Crystal record: Ti2P2As3Cl3 (Cm)

Ti2P2As3Cl3 was derived from Ti2P2As3I3 (Cm; itself made from MnPS3 by substitution) by replacing I by Cl.

We optimised the atoms and lattice with plane-wave PBE+D3(BJ) in VASP, keeping the symmetry.

Computing times, on virtual CPUs of a shared server
Method | k-points | One run
PBE+D3(BJ) (VASP) | 6×6×5 | not given
r2SCAN (GPAW) | 6×6×5 | 8.1 min on 8 CPUs
One run is the wall time to compute the 10-atom cell from scratch, at fixed geometry with those k-points, plus any analysis of its bands, orbitals and charges, which differs between methods.

A machine-learned potential finds that this structure, once disturbed, distorts and gains at least 5 meV per atom. The density of states is a broadened average over interpolated bands, and can be 20% or more from the value at the Fermi level itself. The formation energy's elemental references include orthorhombic P.

Formation energy (eV/atom): PBE+D3(BJ) gives −0.576
Volume per atom (Å³): PBE+D3(BJ) gives 20.53
Density of states at E_F (states/eV per atom): PBE+D3(BJ) gives 0.55

It has no band gap in PBE+D3(BJ), and the states at the Fermi level are mainly Ti d and As p.

At 0 K, local-orbital LDA in the program CP2K finds it unstable, with imaginary vibration at the zone centre (down to 46i cm⁻¹).

The crystal is monoclinic, Cm (No. 8), with a = 6.391 Å, b = 10.736 Å, c = 6.218 Å, β = 105.8°. Its sites are P 2a (0.155, 0, 0.102), 2a (0.052, 0, 0.746); Ti 4b (0.436, 0.1417, 0.019); As 4b (0.216, 0.1827, 0.303), 2a (0.365, 0, 0.641); Cl 4b (0.215, 0.3052, 0.807), 2a (0.692, 0, 0.252).